Relaxed structures: GaAlO3

Films of GaAlO3 with (001) faces were cut to different thicknesses. Each has the bulk's composition, and bare surfaces. Indices refer to the conventional cell of the ordered crystal (C2/m). The in-plane lattice was held at the bulk's, and all atoms relaxed.

The (001) surface of GaAlO3 (C2/m), 5.6 Å film, relaxed in PBEsol (VASP):
10
Lattice="6.2368 0 0 -0.7215 2.9119 0 0 0 17.7963" pbc="T T F"
O 3.978 2.531 6.695
O 0.649 1.706 6.982
Al 0.041 0.01 7.301
Ga 2.48 2.16 7.587
O 2.71 0.671 8.685
O 5.395 2.882 9.111
Ga 5.625 1.394 10.209
Al 2.549 0.632 10.495
O 1.219 1.847 10.814
O 4.127 1.022 11.101

The (001) surface of GaAlO3 (C2/m), 11.1 Å film, relaxed in PBEsol (VASP):
20
Lattice="6.2368 0 0 -0.7215 2.9119 0 0 0 23.3568" pbc="T T F"
O 4.081 2.557 6.616
O 0.665 1.71 7.158
Ga 2.553 2.178 7.441
Al 0.03 0.008 7.484
O 2.938 0.728 8.528
O 5.192 2.832 9.29
Al 2.529 0.627 10.218
O 1.305 1.869 10.412
Ga 5.653 1.401 10.505
O 3.902 0.967 11.305
O 5.497 2.907 12.052
O 1.858 2.006 12.944
Ga 3.746 2.474 12.852
Al 1.355 0.336 13.139
O 4.207 1.042 14.067
O 0.946 0.234 14.828
Al 3.854 0.955 15.873
Ga 0.61 1.696 15.915
O 2.497 2.164 16.199
O 5.318 1.318 16.741

The (001) surface of GaAlO3 (C2/m), 16.7 Å film, relaxed in PBEsol (VASP):
30
Lattice="6.2368 0 0 -0.7215 2.9119 0 0 0 28.9174" pbc="T T F"
O 4.084 2.557 6.626
O 0.663 1.71 7.165
Ga 2.551 2.177 7.441
Al 0.03 0.008 7.498
O 2.932 0.726 8.527
O 5.206 2.835 9.307
Al 2.516 0.623 10.213
O 1.324 1.874 10.437
Ga 5.687 1.409 10.532
O 3.889 0.964 11.294
O 5.514 2.912 12.037
Ga 3.71 2.464 12.75
O 1.81 1.994 13.05
Al 1.268 0.314 13.284
O 4.359 1.08 13.925
O 0.82 0.203 14.992
Al 3.91 0.969 15.634
O 2.647 2.201 15.867
Ga 0.748 1.731 16.167
O 5.18 1.283 16.88
O 1.29 0.32 17.624
Ga 5.007 2.786 18.385
O 3.133 2.322 18.481
Al 2.663 0.66 18.705
O 5.488 1.36 19.611
O 2.247 0.557 20.39
Al 5.148 1.276 21.419
Ga 1.906 2.018 21.476
O 3.794 2.485 21.752
O 0.374 1.638 22.291

The (001) surface of GaAlO3 (C2/m), 22.2 Å film, relaxed in PBEsol (VASP):
40
Lattice="6.2368 0 0 -0.7215 2.9119 0 0 0 34.4779" pbc="T T F"
O 4.094 2.56 6.625
O 0.674 1.712 7.161
Ga 2.561 2.18 7.438
Al 0.042 0.01 7.496
O 2.939 0.728 8.524
O 5.22 2.839 9.305
Al 2.523 0.625 10.209
O 1.334 1.876 10.436
Ga 5.698 1.412 10.532
O 3.897 0.966 11.287
O 0.006 0.002 12.037
Ga 3.713 2.465 12.741
O 1.814 1.995 13.053
Al 1.27 0.315 13.293
O 4.363 1.081 13.914
O 0.837 0.207 15.007
Al 3.905 0.968 15.617
O 2.668 2.206 15.877
Ga 0.787 1.74 16.191
O 5.166 1.28 16.863
O 1.307 0.324 17.615
Ga 4.965 2.776 18.287
O 3.084 2.309 18.601
Al 2.569 0.636 18.861
O 5.637 1.397 19.471
O 2.111 0.523 20.564
Al 5.203 1.289 21.185
O 3.938 2.521 21.425
Ga 2.039 2.051 21.737
O 0.23 1.602 22.441
O 2.577 0.638 23.191
Ga 0.776 0.192 23.946
O 4.418 2.64 24.042
Al 3.951 0.979 24.269
O 0.531 1.677 25.173
O 3.534 0.876 25.954
Al 0.195 1.594 26.982
Ga 3.191 2.336 27.04
O 5.078 2.804 27.317
O 1.658 1.956 27.853
